Relaxed structures: CdFeO2

One point defect at a time was put into CdFeO2: O vacancy; Cd-on-Fe antisite; Cd vacancy. The perfect cell has 28 atoms. Its lattice was held, and the atoms relaxed.

A neutral O vacancy in CdFeO2 (R-3m), 28-atom cell, spin-polarized, relaxed in PBE (VASP):
{"group": "R3", "cell": {"a": 8.291, "c": 16.738}, "sites": [["Cd", "3a", 0, 0, 0.074], ["Cd", "9b", 0.0446, 0.2214, 0.7425], ["Cd", "9b", 0.1361, 0.7132, 0.0708], ["Fe", "3a", 0, 0, 0.5695], ["Fe", "9b", 0.0526, 0.2394, 0.2395], ["Fe", "9b", 0.1719, 0.7093, 0.5656], ["O", "3a", 0, 0, 0.3153], ["O", "9b", 0.0409, 0.2314, 0.9765], ["O", "9b", 0.0416, 0.2318, 0.4985], ["O", "9b", 0.1464, 0.7224, 0.3043], ["O", "9b", 0.1526, 0.7211, 0.8374]]}

A neutral Cd-on-Fe antisite in CdFeO2 (R-3m), 28-atom cell, spin-polarized, relaxed in PBE (VASP):
{"group": "R-3", "cell": {"a": 8.291, "c": 16.738}, "sites": [["Cd", "3a", 0, 0, 0], ["Cd", "3b", 0, 0, 0.5], ["Cd", "18f", 0.0451, 0.2233, 0.1637], ["Fe", "18f", 0.019, 0.2291, 0.6642], ["O", "6c", 0, 0, 0.2825], ["O", "18f", 0.0468, 0.2444, 0.4137], ["O", "18f", 0.0518, 0.2689, 0.9313]]}

A neutral Cd vacancy in CdFeO2 (R-3m), 28-atom cell, spin-polarized, relaxed in PBE (VASP):
{"group": "R-3", "cell": {"a": 8.291, "c": 16.738}, "sites": [["Cd", "18f", 0.0557, 0.2521, 0.166], ["Fe", "3a", 0, 0, 0], ["Fe", "18f", 0.0494, 0.224, 0.6639], ["O", "6c", 0, 0, 0.2559], ["O", "18f", 0.046, 0.2355, 0.9266], ["O", "18f", 0.0483, 0.2498, 0.3993]]}
